Relaxed structures: Sr4SbP2

One point defect at a time was put into Sr4SbP2: P vacancy; Sb-on-P antisite. The perfect cell has 28 atoms. Its lattice was held, and the atoms relaxed.

Sr4SbP2 (I-42d), relaxed in r2SCAN+D3(BJ)-ATM:
{"group": "I-42d", "cell": {"a": 9.513, "c": 9.394}, "sites": [["P", "8d", 0.1244, 0.75, 0.625], ["Sb", "4a", 0, 0, 0], ["Sr", "16e", 0.0721, 0.6735, 0.9354]]}

A neutral P vacancy in Sr4SbP2 (I-42d), 28-atom cell, relaxed in r2SCAN:
27
Lattice="0 0 9.4389 0 -9.5673 0 9.5673 0 0" pbc="T T T"
Sb 9.535 -0.046 0.092
Sr 6.4 -0.774 0.459
Sr 3.151 -8.849 0.627
P 6.003 -7.388 1.243
P 3.788 -2.328 1.308
Sr 6.356 -4.39 1.649
Sr 2.978 -5.377 1.758
Sb 9.462 -4.56 2.356
Sr 0.946 -1.591 2.801
Sr 9.015 -7.671 2.907
P 2.392 -8.246 3.54
Sr 5.336 -7.671 4.172
Sr 3.838 -1.591 4.278
Sb 4.889 -4.56 4.723
Sr 1.806 -5.377 5.321
Sr 7.995 -4.39 5.43
P 8.348 -7.388 5.836
P 0.996 -2.328 5.772
Sr 1.632 -8.849 6.452
Sr 7.951 -0.774 6.62
Sb 4.816 -0.046 6.988
Sr 5.427 -6.529 7.756
Sr 4.171 -3.135 7.768
P 2.392 -5.899 8.259
P 7.175 -3.756 8.259
Sr 8.924 -6.529 8.762
Sr 0.612 -3.135 8.75

A neutral P vacancy in Sr4SbP2 (I-42d), 28-atom cell, relaxed in PBEsol:
27
Lattice="0 0 9.3129 0 -9.4329 0 9.4329 0 0" pbc="T T T"
Sb 9.403 -0.036 0.076
Sr 6.317 -0.786 0.467
Sr 3.113 -8.722 0.609
P 5.937 -7.287 1.222
P 3.698 -2.304 1.277
Sr 6.255 -4.321 1.626
Sr 2.937 -5.314 1.74
Sb 9.324 -4.495 2.328
Sr 0.917 -1.557 2.778
Sr 8.873 -7.572 2.863
P 2.358 -8.125 3.492
Sr 5.276 -7.572 4.121
Sr 3.8 -1.557 4.207
Sb 4.825 -4.495 4.657
Sr 1.78 -5.314 5.245
Sr 7.895 -4.321 5.359
P 1.019 -2.304 5.708
P 8.212 -7.287 5.762
Sr 1.604 -8.722 6.376
Sr 7.833 -0.786 6.518
Sb 4.746 -0.036 6.908
Sr 5.358 -6.423 7.647
Sr 4.091 -3.088 7.649
P 2.358 -5.834 8.149
P 7.075 -3.676 8.149
Sr 0.626 -3.088 8.649
Sr 8.791 -6.423 8.65

A neutral P vacancy in Sr4SbP2 (I-42d), 28-atom cell, relaxed in r2SCAN+D3(BJ)-ATM:
27
Lattice="0 0 9.3945 0 -9.5132 0 9.5132 0 0" pbc="T T T"
Sb 9.481 -0.043 0.088
Sr 6.364 -0.784 0.459
Sr 3.137 -8.793 0.614
P 5.977 -7.348 1.237
P 3.75 -2.319 1.293
Sr 6.312 -4.358 1.643
Sr 2.964 -5.358 1.756
Sb 9.405 -4.531 2.347
Sr 0.937 -1.574 2.795
Sr 8.953 -7.633 2.888
P 2.378 -8.192 3.523
Sr 5.317 -7.633 4.158
Sr 3.82 -1.574 4.251
Sb 4.865 -4.531 4.699
Sr 1.792 -5.358 5.29
Sr 7.958 -4.358 5.403
P 8.293 -7.348 5.809
P 1.007 -2.319 5.752
Sr 1.619 -8.793 6.432
Sr 7.905 -0.784 6.587
Sb 4.789 -0.043 6.957
Sr 5.404 -6.485 7.713
Sr 4.132 -3.119 7.719
P 2.378 -5.878 8.22
P 7.135 -3.723 8.22
Sr 8.866 -6.485 8.727
Sr 0.625 -3.119 8.721

A neutral Sb-on-P antisite in Sr4SbP2 (I-42d), 28-atom cell, relaxed in r2SCAN:
28
Lattice="0 0 9.4389 0 -9.5673 0 9.5673 0 0" pbc="T T T"
Sb 9.541 -0.005 0.081
Sr 6.365 -0.71 0.468
Sr 3.109 -8.844 0.615
P 5.949 -7.216 1.151
P 3.581 -2.367 1.176
Sr 3.092 -5.436 1.741
Sr 6.419 -4.19 1.698
Sb 9.55 -4.739 2.377
Sr 0.831 -1.661 2.926
Sr 8.928 -7.841 2.993
P 2.392 -8.331 3.54
Sb 7.175 -1.281 3.54
Sr 5.423 -7.841 4.086
Sr 3.953 -1.661 4.154
Sb 4.8 -4.739 4.703
Sr 1.692 -5.436 5.338
Sr 7.932 -4.19 5.381
P 8.402 -7.216 5.928
P 1.203 -2.367 5.903
Sr 1.674 -8.844 6.464
Sr 7.986 -0.71 6.611
Sb 4.81 -0.005 6.998
Sr 5.466 -6.459 7.68
Sr 4.104 -3.122 7.689
P 2.392 -5.974 8.259
P 7.175 -3.61 8.259
Sr 8.885 -6.459 8.838
Sr 0.68 -3.122 8.829

A neutral Sb-on-P antisite in Sr4SbP2 (I-42d), 28-atom cell, relaxed in PBEsol:
28
Lattice="0 0 9.3129 0 -9.4329 0 9.4329 0 0" pbc="T T T"
Sb 9.409 -0.004 0.085
Sr 6.274 -0.713 0.458
Sr 3.076 -8.714 0.601
P 5.885 -7.124 1.136
P 3.526 -2.334 1.162
Sr 3.046 -5.367 1.724
Sr 6.317 -4.133 1.671
Sb 9.409 -4.662 2.349
Sr 8.791 -7.73 2.947
Sr 0.826 -1.625 2.887
P 2.358 -8.195 3.492
Sb 7.075 -1.282 3.492
Sr 5.359 -7.73 4.037
Sr 3.89 -1.625 4.098
Sb 4.741 -4.662 4.635
Sr 1.67 -5.367 5.261
Sr 7.833 -4.133 5.313
P 8.264 -7.124 5.848
P 1.191 -2.334 5.823
Sr 1.64 -8.714 6.383
Sr 7.875 -0.713 6.527
Sb 4.74 -0.004 6.9
Sr 5.396 -6.364 7.574
Sr 4.039 -3.083 7.582
P 2.358 -5.899 8.149
P 7.075 -3.548 8.149
Sr 8.753 -6.364 8.723
Sr 0.678 -3.083 8.715

A neutral Sb-on-P antisite in Sr4SbP2 (I-42d), 28-atom cell, relaxed in r2SCAN+D3(BJ)-ATM:
28
Lattice="0 0 9.3945 0 -9.5132 0 9.5132 0 0" pbc="T T T"
Sb 9.489 -0.005 0.082
Sr 6.327 -0.715 0.461
Sr 3.099 -8.788 0.606
P 5.927 -7.178 1.146
P 3.558 -2.354 1.169
Sr 3.077 -5.414 1.739
Sr 6.375 -4.163 1.692
Sb 9.495 -4.708 2.367
Sr 0.832 -1.644 2.91
Sr 8.867 -7.798 2.972
P 2.378 -8.273 3.523
Sb 7.135 -1.278 3.523
Sr 5.403 -7.798 4.074
Sr 3.924 -1.644 4.136
Sb 4.775 -4.708 4.679
Sr 1.679 -5.414 5.307
Sr 7.895 -4.163 5.354
P 8.343 -7.178 5.899
P 1.199 -2.354 5.876
Sr 1.657 -8.788 6.44
Sr 7.943 -0.715 6.584
Sb 4.78 -0.005 6.964
Sr 5.443 -6.418 7.639
Sr 4.073 -3.11 7.647
P 2.378 -5.947 8.22
P 7.135 -3.584 8.22
Sr 8.827 -6.418 8.801
Sr 0.684 -3.11 8.793
